Crystal record: PdPt3 (R-3m)

This crystal was built from PdNi3 (R-3m; itself made from Ni by substitution) by replacing Ni by Pt.

How was it computed?
Structure relaxed by PBEsol in the program VASP. Also run on that structure: SCAN (VASP). Relaxed separately: the machine-learned potential MACE-MPA-0.

Computing times, on virtual CPUs of a shared server
Method | k-points | One run
PBEsol (VASP) | 16×16×16 | 1.8 min on 4 CPUs
SCAN (VASP) | 16×16×16 | 7.4 min on 12 CPUs
MACE-MPA-0 | n/a | under 1 s on 1 CPU
One run is the wall time to compute the 4-atom cell from scratch, at fixed geometry with those k-points, plus any analysis of its bands, orbitals and charges, which differs between methods.

The density of states is a broadened average over interpolated bands, and can be 20% or more from the value at the Fermi level itself. The Fermi velocity is from interpolated bands, which at times puts it 10 to 20% too low.

Where are the atoms?
data_PdPt3
_symmetry_space_group_name_H-M 'R-3m'
_symmetry_Int_Tables_number 166
_cell_length_a 2.758
_cell_length_b 2.758
_cell_length_c 27.09
_cell_angle_alpha 90
_cell_angle_beta 90
_cell_angle_gamma 120
loop_
_atom_site_label
_atom_site_fract_x
_atom_site_fract_y
_atom_site_fract_z
Pt1 0 0 0.2507
Pt2 0 0 0.5
Pd1 0 0 0

What is known of its stability?
At 0 K, MACE-MPA-0 finds no imaginary vibration in a supercell of 64 atoms.

What does the calculation predict?
Property | PBEsol | MACE-MPA-0 | SCAN
Formation energy (eV/atom) | −0.017 | −0.019 | n/a
Volume per atom (Å³) | 14.87 | 15.60 | n/a
Bulk modulus (GPa) | n/a | 227 | n/a
Density of states at E_F (states/eV per atom) | 1.80 | n/a | 1.64
Mean Fermi velocity (10⁵ m/s) | 3.7 | n/a | 4.0

It has no band gap in PBEsol, and the states at the Fermi level are mainly Pt d and Pd d.